Relaxed structures: CoGe

Films of CoGe with (001) faces were cut to different thicknesses. Each has the bulk's composition, and bare surfaces. The in-plane lattice was held at the bulk's, and all atoms relaxed.

CoGe (Pnma), relaxed in r2SCAN+rVV10:
{"group": "Pnma", "cell": {"a": 5.356, "b": 3.118, "c": 6.082}, "sites": [["Co", "4c", 0.0032, 0.25, 0.7987], ["Ge", "4c", 0.1951, 0.25, 0.4338]]}

The (001) surface of CoGe (Pnma), 6.0 Å film, relaxed in r2SCAN:
8
Lattice="5.3575 0 0 0 3.1406 0 0 0 18.2191" pbc="T T F"
Ge 4.018 0.785 6.542
Co 0.005 2.355 7.553
Co 2.674 2.355 7.553
Ge 1.339 0.785 8.742
Ge 4.018 2.355 9.477
Co 2.684 0.785 10.666
Co 5.352 0.785 10.666
Ge 1.339 2.355 11.677

The (001) surface of CoGe (Pnma), 6.0 Å film, relaxed in PBEsol:
8
Lattice="5.364 0 0 0 3.1321 0 0 0 18.2191" pbc="T T F"
Ge 4.023 0.783 6.576
Co 0.027 2.349 7.549
Co 2.655 2.349 7.549
Ge 1.341 0.783 8.767
Ge 4.023 2.349 9.453
Co 2.709 0.783 10.67
Co 5.337 0.783 10.67
Ge 1.341 2.349 11.643

The (001) surface of CoGe (Pnma), 6.0 Å film, relaxed in r2SCAN+rVV10:
8
Lattice="5.356 0 0 0 3.1183 0 0 0 18.2191" pbc="T T F"
Ge 4.017 0.78 6.527
Co 0.009 2.339 7.549
Co 2.669 2.339 7.549
Ge 1.339 0.78 8.753
Ge 4.017 2.339 9.466
Co 2.687 0.78 10.67
Co 5.347 0.78 10.67
Ge 1.339 2.339 11.692

The (001) surface of CoGe (Pnma), 9.1 Å film, relaxed in r2SCAN:
12
Lattice="5.3575 0 0 0 3.1406 0 0 0 21.2379" pbc="T T F"
Ge 3.829 0.785 6.62
Co 5.327 2.355 7.364
Co 2.63 2.355 7.823
Ge 1.063 0.785 8.689
Ge 4.256 2.355 9.5
Co 2.671 0.785 10.357
Co 5.35 0.785 10.881
Ge 1.577 2.355 11.738
Ge 3.741 0.785 12.549
Co 5.309 2.355 13.415
Co 2.648 2.355 13.874
Ge 1.15 0.785 14.618

The (001) surface of CoGe (Pnma), 9.1 Å film, relaxed in PBEsol:
12
Lattice="5.364 0 0 0 3.1321 0 0 0 21.2379" pbc="T T F"
Ge 3.824 0.783 6.677
Co 5.344 2.349 7.373
Co 2.621 2.349 7.864
Ge 1.059 0.783 8.708
Ge 4.266 2.349 9.513
Co 2.684 0.783 10.345
Co 0.002 0.783 10.893
Ge 1.584 2.349 11.725
Ge 3.741 0.783 12.53
Co 5.303 2.349 13.374
Co 2.662 2.349 13.865
Ge 1.142 0.783 14.561

The (001) surface of CoGe (Pnma), 9.1 Å film, relaxed in r2SCAN+rVV10:
12
Lattice="5.356 0 0 0 3.1183 0 0 0 21.2379" pbc="T T F"
Ge 3.823 0.78 6.606
Co 5.326 2.339 7.363
Co 2.63 2.339 7.831
Ge 1.059 0.78 8.697
Ge 4.259 2.339 9.498
Co 2.673 0.78 10.35
Co 5.351 0.78 10.888
Ge 1.581 2.339 11.74
Ge 3.737 0.78 12.54
Co 5.308 2.339 13.407
Co 2.648 2.339 13.875
Ge 1.145 0.78 14.632

The (001) surface of CoGe (Pnma), 12.1 Å film, relaxed in r2SCAN:
16
Lattice="5.3575 0 0 0 3.1406 0 0 0 24.2568" pbc="T T F"
Ge 3.843 0.785 6.616
Co 5.346 2.355 7.343
Co 2.642 2.355 7.82
Ge 1.066 0.785 8.688
Ge 4.285 2.355 9.495
Co 2.696 0.785 10.326
Co 0.011 0.785 10.881
Ge 1.617 2.355 11.718
Ge 3.741 0.785 12.539
Co 5.347 2.355 13.376
Co 2.661 2.355 13.93
Ge 1.073 0.785 14.761
Ge 4.292 2.355 15.569
Co 2.715 0.785 16.437
Co 0.012 0.785 16.914
Ge 1.514 2.355 17.64

The (001) surface of CoGe (Pnma), 12.1 Å film, relaxed in PBEsol:
16
Lattice="5.364 0 0 0 3.1321 0 0 0 24.2568" pbc="T T F"
Ge 3.837 0.783 6.692
Co 5.362 2.349 7.367
Co 2.632 2.349 7.878
Ge 1.062 0.783 8.721
Ge 4.293 2.349 9.525
Co 2.708 0.783 10.328
Co 0.019 0.783 10.908
Ge 1.622 2.349 11.717
Ge 3.742 0.783 12.54
Co 5.345 2.349 13.349
Co 2.656 2.349 13.929
Ge 1.071 0.783 14.732
Ge 4.302 2.349 15.536
Co 2.732 0.783 16.379
Co 0.002 0.783 16.89
Ge 1.527 2.349 17.564

The (001) surface of CoGe (Pnma), 12.1 Å film, relaxed in r2SCAN+rVV10:
16
Lattice="5.356 0 0 0 3.1183 0 0 0 24.2568" pbc="T T F"
Ge 3.841 0.78 6.606
Co 5.348 2.339 7.345
Co 2.644 2.339 7.829
Ge 1.065 0.78 8.699
Ge 4.288 2.339 9.494
Co 2.698 0.78 10.326
Co 0.012 0.78 10.89
Ge 1.619 2.339 11.722
Ge 3.737 0.78 12.535
Co 5.344 2.339 13.367
Co 2.658 2.339 13.931
Ge 1.068 0.78 14.763
Ge 4.291 2.339 15.558
Co 2.712 0.78 16.427
Co 0.008 0.78 16.912
Ge 1.515 2.339 17.651
